Computed properties of GeSnPSb (R3m)

This crystal was built from PbSnPSb (R3m; itself made from InP by substitution) by replacing Pb by Ge.

Structure relaxed by PBE+D3(BJ) in the program VASP.

Computing times, on virtual CPUs of a shared server
Method | k-points | One run
PBE+D3(BJ) (VASP) | 11×11×11 | 3.5 min on 1 CPU
One run is the wall time to compute the 4-atom cell from scratch, at fixed geometry with those k-points, plus any analysis of its bands, orbitals and charges, which differs between methods.

A machine-learned potential finds that this structure, once disturbed, distorts and gains at least 117 meV per atom. The density of states is a broadened average over interpolated bands, and can be 20% or more from the value at the Fermi level itself. The formation energy's elemental references include orthorhombic P. The Fermi velocity is from interpolated bands, which at times puts it 10 to 20% too low.

Property | PBE+D3(BJ)
Formation energy (eV/atom) | 0.237
Volume per atom (Å³) | 29.71
Density of states at E_F (states/eV per atom) | 0.27
Mean Fermi velocity (10⁵ m/s) | 5.5

It has no band gap in PBE+D3(BJ).

In PBE+D3(BJ) it is unstable against its elements.

data_GeSnPSb
_symmetry_space_group_name_H-M 'R3m'
_symmetry_Int_Tables_number 160
_cell_length_a 3.968
_cell_length_b 3.968
_cell_length_c 26.154
_cell_angle_alpha 90
_cell_angle_beta 90
_cell_angle_gamma 120
loop_
_atom_site_label
_atom_site_fract_x
_atom_site_fract_y
_atom_site_fract_z
P1 0 0 0.8839
Sn1 0 0 0.9809
Sb1 0 0 0.3759
Ge1 0 0 0.5093